Relaxed structures: Hf2TaNbGe2

Films of Hf2TaNbGe2 with (001) faces were cut to different thicknesses. Each has the bulk's composition, and bare surfaces. Indices refer to the conventional cell of the ordered crystal (Immm). On the tetragonal axes of the simpler crystal in which Nb and Ta aren't told apart, (001) is of the type {001}. The in-plane lattice was held at the bulk's, and all atoms relaxed.

The (001) surface of Hf2TaNbGe2 (Immm), 7.3 Å film, relaxed in r2SCAN:
6
Lattice="3.8781 0 0 0 3.8255 0 0 0 18.1885" pbc="T T F"
Hf 0 0 6.76
Ge 1.939 1.913 6.996
Ta 1.939 0 9.094
Nb 0 1.913 9.094
Ge 1.939 1.913 11.193
Hf 0 0 11.429

The (001) surface of Hf2TaNbGe2 (Immm), 7.3 Å film, relaxed in PBEsol:
6
Lattice="3.8432 0 0 0 3.8056 0 0 0 18.1885" pbc="T T F"
Hf 0 0 6.775
Ge 1.922 1.903 7.011
Ta 1.922 0 9.094
Nb 0 1.903 9.094
Ge 1.922 1.903 11.177
Hf 0 0 11.414

The (001) surface of Hf2TaNbGe2 (Immm), 14.7 Å film, relaxed in r2SCAN:
12
Lattice="3.8781 0 0 0 3.8255 0 0 0 25.5202" pbc="T T F"
Hf 0 0 6.756
Ge 1.939 1.913 7.009
Ta 1.939 0 9.086
Nb 0 1.913 9.094
Ge 1.939 1.913 11.11
Hf 0 0 11.639
Hf 1.939 1.913 13.881
Ge 0 0 14.41
Nb 1.939 0 16.426
Ta 0 1.913 16.434
Ge 0 0 18.511
Hf 1.939 1.913 18.764

The (001) surface of Hf2TaNbGe2 (Immm), 14.7 Å film, relaxed in PBEsol:
12
Lattice="3.8432 0 0 0 3.8056 0 0 0 25.5202" pbc="T T F"
Hf 0 0 6.788
Ge 1.922 1.903 7.046
Ta 1.922 0 9.111
Nb 0 1.903 9.118
Ge 1.922 1.903 11.118
Hf 0 0 11.648
Hf 1.922 1.903 13.872
Ge 0 0 14.402
Nb 1.922 0 16.402
Ta 0 1.903 16.409
Ge 0 0 18.475
Hf 1.922 1.903 18.732

The (001) surface of Hf2TaNbGe2 (Immm), 22.0 Å film, relaxed in r2SCAN:
18
Lattice="3.8781 0 0 0 3.8255 0 0 0 32.8519" pbc="T T F"
Hf 0 0 6.738
Ge 1.939 1.913 6.996
Ta 1.939 0 9.069
Nb 0 1.913 9.077
Ge 1.939 1.913 11.089
Hf 0 0 11.637
Hf 1.939 1.913 13.849
Ge 0 0 14.417
Nb 1.939 0 16.426
Ta 0 1.913 16.426
Ge 0 0 18.435
Hf 1.939 1.913 19.003
Hf 0 0 21.215
Ge 1.939 1.913 21.763
Ta 1.939 0 23.783
Nb 0 1.913 23.775
Ge 1.939 1.913 25.855
Hf 0 0 26.114

The (001) surface of Hf2TaNbGe2 (Immm), 22.0 Å film, relaxed in PBEsol:
18
Lattice="3.8432 0 0 0 3.8056 0 0 0 32.8519" pbc="T T F"
Hf 0 0 6.795
Ge 1.922 1.903 7.056
Ta 1.922 0 9.118
Nb 0 1.903 9.125
Ge 1.922 1.903 11.122
Hf 0 0 11.671
Hf 1.922 1.903 13.865
Ge 0 0 14.429
Nb 1.922 0 16.426
Ta 0 1.903 16.426
Ge 0 0 18.422
Hf 1.922 1.903 18.987
Hf 0 0 21.181
Ge 1.922 1.903 21.73
Ta 1.922 0 23.734
Nb 0 1.903 23.727
Ge 1.922 1.903 25.796
Hf 0 0 26.057
